Computed properties of NbPtSe2Te2 (P2/m)

NbPtSe2Te2 was derived from TaPtSe2Te2 (P2/m; itself made from PtSe2 by substitution) by replacing Ta by Nb.

How was it computed?
We optimised the atoms and lattice with plane-wave rev-vdW-DF2 in VASP, keeping the symmetry.

Computing times, on virtual CPUs of a shared server
Method | k-points | One run
rev-vdW-DF2 (VASP) | 7×11×6 | 2.2 min on 6 CPUs
r2SCAN+rVV10 (VASP) | 7×11×6 | 12 min on 2 CPUs
One run is the wall time to compute the 6-atom cell from scratch, at fixed geometry with those k-points, plus any analysis of its bands, orbitals and charges, which differs between methods.

A machine-learned potential finds that this structure, once disturbed, distorts and gains at least 93 meV per atom. The density of states is a broadened average over interpolated bands, and can be 20% or more from the value at the Fermi level itself.

What does the calculation predict?
Formation energy (eV/atom): rev-vdW-DF2 gives −0.355
Volume per atom (Å³): rev-vdW-DF2 gives 25.21
Density of states at E_F (states/eV per atom): rev-vdW-DF2 gives 0.71

It has no band gap in rev-vdW-DF2.

Where are the atoms?
The crystal is monoclinic (P2/m). Its primitive cell in extended XYZ format, in Å:
6
Lattice="6.0834 0 0.2037 0 3.7143 0 0.2137 0 6.701" pbc="T T T"
Se 1.601 1.857 5.479
Se 4.696 1.857 1.426
Te 4.581 0 4.7
Te 1.716 0 2.204
Nb 0 0 0
Pt 0.107 1.857 3.35